Relaxed structures: CrN

Biaxial strain was applied to CrN in the (001) plane. Positive strain is tensile. The atoms and the rest of the lattice relaxed, so that the only stress is the imposed one.

CrN (I4/mmm), -1.5% biaxial strain in the (001) plane, spin-polarized, relaxed in PBEsol (VASP):
{"group": "I4/mmm", "cell": {"a": 2.841, "c": 4.078}, "sites": [["Cr", "2b", 0, 0, 0.5], ["N", "2a", 0, 0, 0]]}

CrN (I4/mmm), -3% biaxial strain in the (001) plane, spin-polarized, relaxed in PBEsol (VASP):
{"group": "I4/mmm", "cell": {"a": 2.798, "c": 4.101}, "sites": [["Cr", "2b", 0, 0, 0.5], ["N", "2a", 0, 0, 0]]}

CrN (I4/mmm), -4.5% biaxial strain in the (001) plane, spin-polarized, relaxed in PBEsol (VASP):
{"group": "I4/mmm", "cell": {"a": 2.754, "c": 4.131}, "sites": [["Cr", "2b", 0, 0, 0.5], ["N", "2a", 0, 0, 0]]}

CrN (I4/mmm), -4.5% biaxial strain in the (001) plane, other dimensions held, spin-polarized, relaxed in PBEsol (VASP):
{"group": "I4/mmm", "cell": {"a": 2.754, "c": 4.059}, "sites": [["Cr", "2b", 0, 0, 0.5], ["N", "2a", 0, 0, 0]]}
